Magnetic moments of LiMnC2O6 (R-3)

The starting structure is Materials Project mp-769558.

VASP relaxed the atoms and the lattice in PBE+U, with PBE PAW potentials (Li_sv, C, O, Mn_pv), a 520 eV cutoff, Gaussian smearing of 0.05 eV, U = 3.9 eV on Mn d and 6×6×6 k-points along the computed cell's own vectors. r2SCAN was run once at that geometry, with no U, from the same starting spins. The spins are collinear and spin–orbit coupling is left out, so no moment has an orbital part. An atom's moment is the part within a sphere round it, so the atoms' moments needn't add up to the cell's. In a test, such moments on V to Ni lay typically 0.2 to 0.4 μB from measured ordered moments. In a test, a search of spin orders like the one below ended with antiparallel spins for three in four known antiferromagnets, and with parallel ones for seven in eight ferromagnets.

Computing times, on virtual CPUs of a shared server
Method | k-points | Work | Runs | Total CPU time
PBE+U (VASP) | 6×6×6 | 1 cell of 10 atoms, relaxed | 8 | 2.5 h
r2SCAN (VASP) | 6×6×6 | 1 cell of 10 atoms, fixed geometry | 1 | 13 min
A total includes any relaxation, mostly from another method's geometry, and further runs for band edges, spin states, other properties or references, whose cells and meshes can differ.

A machine-learned potential finds that the relaxed structure, once disturbed, distorts and gains about 14 meV per atom or more. In a metal, r2SCAN tends to overstate moments. The PBE+U formation energy is against the pure elements, each relaxed by the same method but with no U on Mn. It includes the fitted corrections of Wang et al. (2021) that the Materials Project uses: −0.687 eV for each O and −1.668 eV for each Mn. In a test on known compounds, such values lay typically 0.05 eV per atom from measured enthalpies, and over 0.18 in one case of ten. It doesn't show whether the crystal is stable against other compounds.

The crystal is trigonal, R-3 (No. 148, hexagonal axes), with a = 4.723 Å, c = 15.451 Å. These and the sites are of the conventional cell, and the computed one has 10 atoms.

Element | Site | Position | Spin moment in PBE+U (μB) | Spin moment in r2SCAN (μB)
Li | 3a | 0, 0, 0 | 0.00 | 0.00
C | 6c | 0, 0, 0.2463 | 0.02 | 0.02
O | 18f | 0.3948, 0.0576, 0.0869 | −0.07 | −0.04
Mn | 3b | 0, 0, 1/2 | 4.30 | 4.05

Property | Method and value
Net spin moment of the 10-atom cell | PBE+U gives 4.00 μB, r2SCAN gives 4.00 μB
Formation energy | PBE+U gives −1.969 eV/atom
Volume | PBE+U gives 9.95 Å³ per atom

In PBE+U the state given has parallel spins, and no gap or one of under 0.1 eV. Its spins started with sizes of 5 μB on Mn. The crystal was first relaxed from a start with parallel spins, and two other patterns of signs were then tried at that geometry. The first state is the one given. The nearest other had antiparallel spins that cancel, and lay 3 meV per atom of Mn above it. So small a difference leaves the true order open. The relaxation kept the symmetry of the atoms and their starting spins. Any distortions of under 0.02 Å were then averaged out.